Crystal record: KLi2AcBi2 (P-3m1)

The starting structure is a calculated one from the Alexandria database (agm004745838).

HSE06: hybrid DFT (our DFT code), gave the structure
r2SCAN: meta-GGA DFT (our DFT code), relaxed for itself
r2SCAN+SOC: meta-GGA DFT (our DFT code), at the HSE06 geometry
PET-OMat-S: machine-learned potential, relaxed for itself

Computing times, on virtual CPUs of a shared AMD EPYC server
Method | k-points | One run
HSE06 (our DFT code) | 6×6×3 | 53 s on 4 CPUs
HSE06 (VASP) | 3×3×2 | not given
r2SCAN (our DFT code) | 6×6×3 | 37 s on 1 CPU
r2SCAN+SOC (our DFT code) | 6×6×3 | 60 s on 1 CPU
r2SCAN-L (VASP) | 6×6×3 | not given
HSEsol (VASP) | 3×3×2 | not given
PET-OMat-S | n/a | under 1 s on 1 CPU
One run is the wall time to compute the 6-atom cell from scratch, at fixed geometry with those k-points, plus any analysis of its bands, orbitals and charges, which differs between methods. Semilocal runs correct the energies, forces and stresses of HSE06 (VASP) for a coarse k-mesh, and a single run's time leaves them out.

data_KLi2AcBi2
_symmetry_space_group_name_H-M 'P-3m1'
_symmetry_Int_Tables_number 164
_cell_length_a 4.896
_cell_length_b 4.896
_cell_length_c 9.23
_cell_angle_alpha 90
_cell_angle_beta 90
_cell_angle_gamma 120
loop_
_atom_site_label
_atom_site_fract_x
_atom_site_fract_y
_atom_site_fract_z
Li1 0.6667 0.3333 0.247
K1 0 0 0
Bi1 0.3333 0.6667 0.2785
Ac1 0 0 0.5

Property | Method and value
Band gap (eV) | HSE06 gives 1.05, r2SCAN gives 0.95, r2SCAN+SOC gives 0.40
Formation energy (eV/atom) | HSE06 gives −0.831, r2SCAN gives −0.858, PET-OMat-S gives −0.660
Volume per atom (Å³) | HSE06 gives 31.94, r2SCAN gives 32.05, PET-OMat-S gives 32.51
Bulk modulus (GPa) | PET-OMat-S gives 20
Harmonic-mean electron mass (m_e) | r2SCAN gives 0.610, r2SCAN+SOC gives 0.602
Harmonic-mean hole mass (m_e) | r2SCAN gives 0.23, r2SCAN+SOC gives 0.15
Shear modulus (GPa) | PET-OMat-S gives 17
Debye temperature from elasticity (K) | PET-OMat-S gives 172
Highest TO phonon at Γ (cm⁻¹) | PET-OMat-S gives 313

In HSE06 the gap is indirect; the valence edge is mainly Bi p.

At 0 K, PBEsol in our DFT code finds no imaginary vibration at the zone centre.